Relaxed structures: K3DyV2O8

The amount of P in K3DyV2O8 was varied, by putting it in place of one O atom (2-fold site) in cells of 42 and 14 atoms. In each cell the atoms and the lattice relaxed.

K3DyV2O8 (P-3m1), spin-polarized, not the ground state, relaxed in PBEsol:
{"group": "P-3m1", "cell": {"a": 5.898, "c": 7.518}, "sites": [["Dy", "1b", 0, 0, 0.5], ["K", "1a", 0, 0, 0], ["K", "2d", "1/3", "2/3", 0.3169], ["O", "2d", "1/3", "2/3", 0.9803], ["O", "6i", 0.1743, 0.3485, 0.68], ["V", "2d", "1/3", "2/3", 0.7613]]}

K3DyV2O8 (P-3m1), spin-polarized, not the ground state, relaxed in r2SCAN:
{"group": "P-3m1", "cell": {"a": 5.918, "c": 7.529}, "sites": [["Dy", "1b", 0, 0, 0.5], ["K", "1a", 0, 0, 0], ["K", "2d", "1/3", "2/3", 0.3185], ["O", "2d", "1/3", "2/3", 0.9804], ["O", "6i", 0.175, 0.35, 0.6802], ["V", "2d", "1/3", "2/3", 0.762]]}

K3DyV2O8 (P-3m1), spin-polarized, not the ground state, relaxed in HISS:
{"group": "P-3m1", "cell": {"a": 5.917, "c": 7.547}, "sites": [["Dy", "1b", 0, 0, 0.5], ["K", "1a", 0, 0, 0], ["K", "2d", "1/3", "2/3", 0.311], ["O", "2d", "1/3", "2/3", 0.9722], ["O", "6i", 0.1766, 0.3531, 0.6783], ["V", "2d", "1/3", "2/3", 0.758]]}

P substituting for O (2-fold site) in K3DyV2O8 (P-3m1), 12.5% P, spin-polarized, not the ground state, relaxed in PBEsol:
14
Lattice="5.8914 0 0 -2.9457 5.1021 0 0 0 8.5577" pbc="T T T"
K 0 0 0.521
O 2.946 1.701 0.551
V 2.946 1.701 2.206
O 1.525 0.88 2.778
O 4.366 0.88 2.778
O 2.946 3.341 2.778
K 0 3.401 2.82
Dy 0 0 4.168
O 0 1.788 5.43
O -1.397 4.208 5.43
O 1.397 4.208 5.43
V 0 3.401 6.017
K 2.946 1.701 6.49
P 0 3.401 8.225

P substituting for O (2-fold site) in K3DyV2O8 (P-3m1), 12.5% P, spin-polarized, not the ground state, relaxed in HSE06:
14
Lattice="5.9047 0 0 -2.9524 5.1136 0 0 0 8.7993" pbc="T T T"
K 0 0 0.611
O 2.952 1.705 0.708
V 2.952 1.705 2.34
K 0 3.409 2.806
O 1.533 0.885 2.891
O 4.371 0.885 2.891
O 2.952 3.343 2.891
Dy 0 0 4.297
O 0 1.806 5.507
O -1.388 4.211 5.507
O 1.388 4.211 5.507
V 0 3.409 6.098
K 2.952 1.705 6.84
P 0 3.409 8.301
